Relaxed structures: YSc4AlN6

One point defect at a time was put into YSc4AlN6: N vacancy (site 1 of 4); Sc vacancy (site 2 of 2); Al-on-Sc antisite (site 2 of 2). The perfect cell has 36 atoms. Its lattice was held, and the atoms relaxed.

YSc4AlN6 (C2/m), relaxed in r2SCAN:
{"group": "C2/m", "cell": {"a": 10.039, "b": 4.553, "c": 6.381, "beta": 108.26}, "sites": [["Al", "2c", 0, 0, 0.5], ["N", "2b", 0, 0.5, 0], ["N", "2d", 0, 0.5, 0.5], ["N", "4i", 0.1656, 0, 0.3481], ["N", "4i", 0.1663, 0, 0.8162], ["Sc", "4i", 0.1642, 0.5, 0.823], ["Sc", "4i", 0.1683, 0.5, 0.3387], ["Y", "2a", 0, 0, 0]]}

YSc4AlN6 (C2/m), relaxed in PBEsol:
{"group": "C2/m", "cell": {"a": 9.988, "b": 4.522, "c": 6.34, "beta": 108.25}, "sites": [["Al", "2c", 0, 0, 0.5], ["N", "2b", 0, 0.5, 0], ["N", "2d", 0, 0.5, 0.5], ["N", "4i", 0.1661, 0, 0.3476], ["N", "4i", 0.1672, 0, 0.8181], ["Sc", "4i", 0.1652, 0.5, 0.8244], ["Sc", "4i", 0.1676, 0.5, 0.3383], ["Y", "2a", 0, 0, 0]]}

A neutral N vacancy (site 1 of 4) in YSc4AlN6 (C2/m), 36-atom cell, relaxed in r2SCAN:
35
Lattice="-3.0159 -2.2763 -6.0622 2.0036 4.5526 -6.0586 5.0195 -6.8289 0.0035" pbc="T T T"
Sc 2.023 -2.3 -11.048
Sc -0.029 -0.089 -10.056
N 3.02 -6.653 -9.092
N 3.019 -2.461 -9.1
Al 2.864 -4.555 -9.029
N 1.03 -4.556 -8.161
N 1.062 0.037 -8.2
Sc 1.007 -2.29 -8.123
Sc 0.988 2.273 -8.055
N -0.965 -2.284 -7.163
N 4.037 0.015 -7.193
N 4.065 -4.558 -7.148
Sc 4.011 -2.29 -7.136
Sc -1.017 0.011 -7.134
Y -3.012 -2.271 -6.064
N 2.002 -2.276 -6.072
Y 2.016 -0.001 -6.076
N 1.999 2.282 -6.061
N 2.013 -6.836 -6.043
Y 2.015 -4.556 -6.048
Sc 0.072 -2.269 -5.093
Sc 5.034 -4.536 -4.979
N 4.969 -2.274 -4.985
N -0.034 -4.528 -4.936
N -0.024 -0.028 -4.915
Sc 2.995 -6.744 -3.994
Sc 3.03 -2.274 -4.019
N 2.958 -4.55 -3.937
N 2.952 -0.005 -3.943
Al 0.957 -0.196 -3.054
Al 0.966 -4.354 -3.036
N 0.995 -2.27 -3.039
N 4.091 -6.858 -2.108
Sc 4.013 -4.537 -2.04
Sc 2.029 -2.274 -1.021

A neutral N vacancy (site 1 of 4) in YSc4AlN6 (C2/m), 36-atom cell, relaxed in PBEsol:
35
Lattice="-3.0024 -2.261 -6.024 1.9918 4.522 -6.0191 4.9942 -6.7829 0.0049" pbc="T T T"
Sc 1.998 -2.274 -10.99
Sc -0.036 -0.099 -9.995
N 2.996 -6.719 -9.034
Al 2.865 -4.518 -8.975
N 2.997 -2.347 -9.035
N 1.027 -4.526 -8.111
Sc 1.003 -2.269 -8.066
N 1.035 0.031 -8.14
Sc 0.995 2.258 -8.008
N 4.029 -4.525 -7.133
N -0.96 -2.267 -7.105
Sc 3.999 -2.266 -7.085
Sc -1.002 -0.001 -7.074
N 4.024 0.008 -7.123
N 1.998 -6.789 -6.001
Y 2.004 -4.524 -6.017
Y -2.998 -2.257 -6.019
N 1.989 -2.261 -6.024
Y 2.003 -0.002 -6.037
N 1.977 2.266 -6.03
Sc 0.081 -2.256 -5.048
N -0.045 -4.498 -4.921
Sc 4.999 -4.512 -4.95
N 4.957 -2.262 -4.931
N -0.041 -0.025 -4.906
Sc 2.973 -6.686 -3.973
Sc 3.004 -2.26 -3.987
N 2.957 -4.523 -3.919
N 2.952 -0.001 -3.925
Al 0.963 -4.399 -3.019
N 0.988 -2.26 -3.019
Al 0.961 -0.104 -3.023
N 4.051 -6.807 -2.08
Sc 3.998 -4.511 -2.019
Sc 2.015 -2.255 -1.022

A neutral Sc vacancy (site 2 of 2) in YSc4AlN6 (C2/m), 36-atom cell, spin-polarized, relaxed in r2SCAN:
35
Lattice="-3.0159 -2.2763 -6.0622 2.0036 4.5526 -6.0586 5.0195 -6.8289 0.0035" pbc="T T T"
Sc 1.981 -2.293 -11.015
Sc 0.021 0.075 -10.076
N 0.152 2.284 -10.122
Al 2.565 -4.547 -9.225
N 2.972 -6.465 -9.072
N 2.955 -2.612 -9.124
Sc 0.979 -2.28 -8.159
N 0.938 0.06 -8.111
Sc 0.957 2.273 -8.068
N 1.003 -4.559 -8.048
N -1.053 -2.297 -7.34
N 4.005 0.044 -7.233
Sc -1.047 0.08 -7.203
Sc 3.973 -2.345 -7.088
N 4.138 -4.574 -6.907
N 1.904 -2.271 -6.27
N 2.003 -6.829 -6.071
Y 2.031 -0.03 -6.059
Y 2.048 -4.518 -5.969
N 2.04 2.28 -6.036
Sc 0.081 -2.269 -4.964
N 4.994 -2.259 -5.048
Sc 5.016 -4.56 -4.937
N 0.053 -4.519 -4.846
N 0.09 -0.042 -4.788
Sc 3.015 -6.911 -3.963
N 2.994 0.18 -3.98
N 2.95 -4.748 -3.892
Al 1.175 -4.256 -3.072
Al 1.257 -0.34 -3.144
N 0.973 -2.292 -2.985
N 3.891 -6.869 -2.02
Sc 3.987 -4.542 -2.048
Sc 2.048 -2.278 -1.117
Y 0.027 0.006 -0.042

A neutral Sc vacancy (site 2 of 2) in YSc4AlN6 (C2/m), 36-atom cell, spin-polarized, relaxed in PBEsol (doubtful):
35
Lattice="-3.0024 -2.261 -6.024 1.9918 4.522 -6.0191 4.9942 -6.7829 0.0049" pbc="T T T"
Sc 1.957 -2.295 -10.964
Sc -0.001 0.058 -10.011
N 0.1 2.263 -10.029
Al 2.65 -4.517 -9.147
N 2.951 -2.529 -9.065
N 2.965 -6.496 -9.011
Sc 0.979 -2.282 -8.111
N 0.989 0.054 -8.078
N 1.02 -4.533 -8
Sc 0.965 2.256 -8.018
N -1.015 -2.278 -7.24
N 4.005 0.026 -7.143
Sc -1.015 0.06 -7.111
Sc 3.974 -2.306 -7.028
N 4.098 -4.53 -6.907
N 1.904 -2.256 -6.229
Y -2.97 -2.255 -6.058
N 2.002 -6.779 -6.032
Y 2.017 -0.037 -5.993
N 2.009 2.26 -6.002
Y 2.029 -4.481 -5.926
N 4.992 -2.25 -5.016
N 0.018 -4.493 -4.858
Sc 4.976 -4.493 -4.919
Sc 0.06 -2.258 -4.949
N 0.033 -0.043 -4.842
Sc 2.988 -6.846 -3.949
N 2.925 -4.719 -3.862
N 2.948 0.187 -3.937
Al 1.138 -0.266 -3.075
Al 1.092 -4.288 -3.026
N 0.941 -2.272 -2.967
N 3.96 -6.821 -2.049
Sc 3.983 -4.492 -2.042
Sc 2.051 -2.266 -1.118

A neutral Al-on-Sc antisite (site 2 of 2) in YSc4AlN6 (C2/m), 36-atom cell, relaxed in r2SCAN (doubtful: the cells may differ in a second way, such as a distortion that only some of them made, so their differences needn't come from the stated change):
36
Lattice="-3.0159 -2.2763 -6.0622 2.0036 4.5526 -6.0586 5.0195 -6.8289 0.0035" pbc="T T T"
Sc 1.987 -2.29 -11.03
Sc 0.002 0.003 -10.065
N -0.034 2.287 -10.02
N 3.002 -6.707 -9.094
Al 2.968 -4.689 -9.08
N 3.006 -2.129 -9.092
Al 3.039 -0.074 -9.094
N 1.025 -4.546 -8.23
N 1.023 0.019 -8.166
Sc 0.992 -2.279 -8.114
Sc 0.986 2.266 -8.106
N 4.035 -4.536 -7.177
N -0.996 -2.27 -7.19
N 4.045 0.019 -7.165
Sc 3.984 -2.283 -7.127
Sc -1.016 -0.014 -7.127
N 1.993 -6.831 -6.058
Y 2.001 -4.543 -6.057
N 2.006 -2.281 -6.075
N 1.996 2.274 -6.072
Y 6.998 -2.281 -6.043
Y 2.008 -0.015 -6.039
Sc 4.999 -4.557 -4.972
N -0.043 -4.532 -4.964
Sc 0.033 -2.292 -4.989
N -0.041 0.012 -4.955
N 4.904 -2.264 -4.89
Sc 3.017 -6.846 -4.002
N 2.958 -4.469 -3.948
Al 3.08 -2.304 -3.941
N 2.961 -0.037 -3.938
N 1.112 -2.2 -3.082
Al 1.059 -0.151 -3.026
N 4.048 -6.834 -2.107
Sc 4.002 -4.559 -2.05
Sc 2.011 -2.29 -1.083

A neutral Al-on-Sc antisite (site 2 of 2) in YSc4AlN6 (C2/m), 36-atom cell, relaxed in PBEsol:
36
Lattice="-3.0024 -2.261 -6.024 1.9918 4.522 -6.0191 4.9942 -6.7829 0.0049" pbc="T T T"
Sc 1.967 -2.266 -10.97
Sc -0.007 0.001 -10.001
N -0.034 2.261 -9.956
Al 2.965 -4.535 -9.022
N 2.988 -2.252 -9.03
N 1.011 -4.522 -8.17
Sc 0.99 -2.262 -8.054
N 1.025 0.009 -8.115
Sc 0.997 2.257 -8.055
N 4.024 -4.52 -7.116
N -0.981 -2.263 -7.116
Sc 3.975 -2.261 -7.073
Sc -1.007 -0.003 -7.073
N 4.027 0.003 -7.109
N 1.984 -6.782 -6.023
Y 1.987 -4.511 -6.02
N 2.001 -2.263 -6.026
Y 6.96 -2.263 -5.998
Y 1.997 -0.012 -5.999
N 1.989 2.261 -6.036
Sc 0.014 -2.263 -4.966
N -0.042 -4.52 -4.932
Sc 4.965 -4.517 -4.948
N 4.881 -2.261 -4.873
N -0.046 0.001 -4.932
Sc 2.991 -6.785 -3.979
N 2.946 -4.471 -3.927
Al 3.04 -2.266 -3.933
N 2.949 -0.045 -3.914
N 1.094 -2.261 -3.058
Al 1.02 -4.502 -3.018
N 5.989 -4.514 -3.009
Al 1.022 -0.023 -3.005
N 4.026 -6.789 -2.091
Sc 3.989 -4.519 -2.035
Sc 2.006 -2.26 -1.075
